Relaxed structures: B2PAs

In B2PAs, every As atom was replaced by N or Sb. Each began in the structure of B2PAs, and the atoms and the lattice relaxed within its symmetry.

B2PAs (I-42d), relaxed in PBEsol+D3(BJ) (Quantum ESPRESSO):
{"group": "I-42d", "cell": {"a": 4.616, "c": 9.217}, "sites": [["As", "4a", 0, 0, 0], ["B", "8d", 0.2303, 0.75, 0.625], ["P", "4b", 0, 0, 0.5]]}

B2PN (I-42d), relaxed in HSE06 (VASP):
{"group": "I-42d", "cell": {"a": 4.098, "c": 8.07}, "sites": [["B", "8d", 0.1878, 0.75, 0.125], ["N", "4a", 0, 0, 0], ["P", "4b", 0, 0, 0.5]]}

B2PN (I-42d), relaxed in PBEsol+D3(BJ) (Quantum ESPRESSO):
{"group": "I-42d", "cell": {"a": 4.083, "c": 8.025}, "sites": [["B", "8d", 0.1862, 0.75, 0.125], ["N", "4a", 0, 0, 0], ["P", "4b", 0, 0, 0.5]]}

B2PSb (I-42d), relaxed in HSE06 (VASP):
{"group": "I-42d", "cell": {"a": 4.879, "c": 9.625}, "sites": [["B", "8d", 0.2003, 0.75, 0.625], ["P", "4b", 0, 0, 0.5], ["Sb", "4a", 0, 0, 0]]}

B2PSb (I-42d), relaxed in PBEsol (VASP):
{"group": "I-42d", "cell": {"a": 4.883, "c": 9.627}, "sites": [["B", "8d", 0.1988, 0.75, 0.625], ["P", "4b", 0, 0, 0.5], ["Sb", "4a", 0, 0, 0]]}

B2PSb (I-42d), relaxed in PBEsol+D3(BJ) (Quantum ESPRESSO):
{"group": "I-42d", "cell": {"a": 4.839, "c": 9.545}, "sites": [["B", "8d", 0.1995, 0.75, 0.625], ["P", "4b", 0, 0, 0.5], ["Sb", "4a", 0, 0, 0]]}

B2PSb (I-42d), held on the lattice of B2PAs, relaxed in HSE06 (VASP):
{"group": "I-42d", "cell": {"a": 4.643, "c": 9.274}, "sites": [["B", "8d", 0.1982, 0.75, 0.625], ["P", "4b", 0, 0, 0.5], ["Sb", "4a", 0, 0, 0]]}

B2PSb (I-42d), held on the lattice of B2PAs, relaxed in PBEsol (VASP):
{"group": "I-42d", "cell": {"a": 4.649, "c": 9.282}, "sites": [["B", "8d", 0.197, 0.75, 0.625], ["P", "4b", 0, 0, 0.5], ["Sb", "4a", 0, 0, 0]]}

B2PSb (I-42d), held on the lattice of B2PAs, relaxed in PBEsol+D3(BJ) (Quantum ESPRESSO):
{"group": "I-42d", "cell": {"a": 4.616, "c": 9.217}, "sites": [["B", "8d", 0.1981, 0.75, 0.625], ["P", "4b", 0, 0, 0.5], ["Sb", "4a", 0, 0, 0]]}
